Computed properties of Mg2HfAsO6 (R3)

Mg2HfAsO6 was derived from Mg2HfBiO6 (R3) by replacing Bi by As.

How was it computed?
The geometry is from r2SCAN (VASP, 520 eV cutoff) under symmetry constraints. Values from the machine-learned potential SevenNet-0 and rMS-RPBEl (VASP) follow a separate relaxation.

Computing times, on virtual CPUs of a shared Intel Xeon server
Method | k-points | One run
r2SCAN (VASP) | 7×7×7 | not given
r2SCAN (GPAW) | 7×7×7 | 5.3 min on 8 CPUs
r2SCAN+rVV10 (VASP) | 7×7×7 | not given
rMS-RPBEl (VASP) | 7×7×7 | not given
SevenNet-0 | n/a | under 1 s on 1 CPU
One run is the wall time to compute the 10-atom cell from scratch, at fixed geometry with those k-points, plus any analysis of its bands, orbitals and charges, which differs between methods.

A machine-learned potential finds that this structure, once disturbed, distorts and gains at least 38 meV per atom. rMS-RPBEl is a regularised meta-GGA “made simple”, meant for molecules on metals. The density of states is a broadened average over interpolated bands, and can be 20% or more from the value at the Fermi level itself. A review of the runs doubts the density of states, as the average over energy may be far from the value at the Fermi level itself, and can even change the other way.

Where are the atoms?
The crystal is trigonal, R3 (No. 146, hexagonal axes), with a = 5.171 Å, c = 14.041 Å. Its sites are O 9b (0.2986, 0.3064, 0.1075), 9b (0.0115, 0.3684, 0.2761); Mg 3a (0, 0, 0.2134), 3a (0, 0, 0.7156); Hf 3a (0, 0, 0.5052); As 3a (0, 0, 0.0053).

What does the calculation predict?
Property | r2SCAN | SevenNet-0 | rMS-RPBEl
Formation energy (eV/atom) | −2.629 | −2.413 | n/a
Volume per atom (Å³) | 10.84 | 11.74 | 11.24
Bulk modulus (GPa) | n/a | 91 | n/a
Density of states at E_F (states/eV per atom) | 0.36 | n/a | 0.38

It has no band gap in r2SCAN, and the states at the Fermi level are mainly O p and As s. The hybrid HSE06 in the program VASP has no result, as it failed a test of convergence.

What is known of its stability?
At 0 K, SevenNet-0 finds it unstable, with imaginary vibration in a supercell of 80 atoms (down to 190i cm⁻¹).